Relaxed structures: NbMoSe2Te2

In NbMoSe2Te2, one Te atom in 8 was replaced by Cl, Br or Bi. All runs used one cell of 24 atoms, in which the atoms and the lattice relaxed.

Cl substituting for Te in NbMoSe2Te2 (P-6m2), 1 in 8, relaxed in r2SCAN+rVV10 (VASP):
{"group": "P3m1", "cell": {"a": 6.957, "c": 13.291}, "sites": [["Cl", "1a", 0, 0, 0.1164], ["Mo", "1b", "1/3", "2/3", 0.0017], ["Mo", "3d", 0.3274, 0.1637, 0.0029], ["Nb", "1a", 0, 0, 0.4997], ["Nb", "3d", 0.5055, 0.011, 0.4996], ["Se", "1b", "1/3", "2/3", 0.3786], ["Se", "1b", "1/3", "2/3", 0.6209], ["Se", "3d", 0.331, 0.1655, 0.3739], ["Se", "3d", 0.3316, 0.1658, 0.625], ["Te", "1a", 0, 0, 0.8609], ["Te", "3d", 0.0008, 0.5004, 0.1401], ["Te", "3d", 0.5018, 0.0036, 0.8657]]}

Br substituting for Te in NbMoSe2Te2 (P-6m2), 1 in 8, relaxed in r2SCAN+rVV10 (VASP):
{"group": "P3m1", "cell": {"a": 6.978, "c": 13.292}, "sites": [["Br", "1a", 0, 0, 0.1275], ["Mo", "1b", "1/3", "2/3", 0.0008], ["Mo", "3d", 0.3305, 0.1652, 0.0023], ["Nb", "1a", 0, 0, 0.4993], ["Nb", "3d", 0.5053, 0.0105, 0.4993], ["Se", "1b", "1/3", "2/3", 0.3784], ["Se", "1b", "1/3", "2/3", 0.6205], ["Se", "3d", 0.3312, 0.1656, 0.3739], ["Se", "3d", 0.3315, 0.1658, 0.6244], ["Te", "1a", 0, 0, 0.8625], ["Te", "3d", 0.001, 0.5005, 0.1391], ["Te", "3d", 0.5015, 0.0031, 0.8648]]}

Bi substituting for Te in NbMoSe2Te2 (P-6m2), 1 in 8, relaxed in r2SCAN+rVV10 (VASP):
{"group": "P3m1", "cell": {"a": 6.975, "c": 13.574}, "sites": [["Bi", "1a", 0, 0, 0.1561], ["Mo", "1b", "1/3", "2/3", 0.9985], ["Mo", "3d", 0.3219, 0.1609, 0.9975], ["Nb", "1a", 0, 0, 0.5006], ["Nb", "3d", 0.0143, 0.5071, 0.5001], ["Se", "1b", "1/3", "2/3", 0.3733], ["Se", "1b", "1/3", "2/3", 0.6268], ["Se", "3d", 0.3353, 0.1676, 0.3801], ["Se", "3d", 0.3354, 0.1677, 0.6204], ["Te", "1a", 0, 0, 0.8597], ["Te", "3d", 0.0011, 0.5005, 0.1317], ["Te", "3d", 0.5012, 0.0025, 0.8651]]}
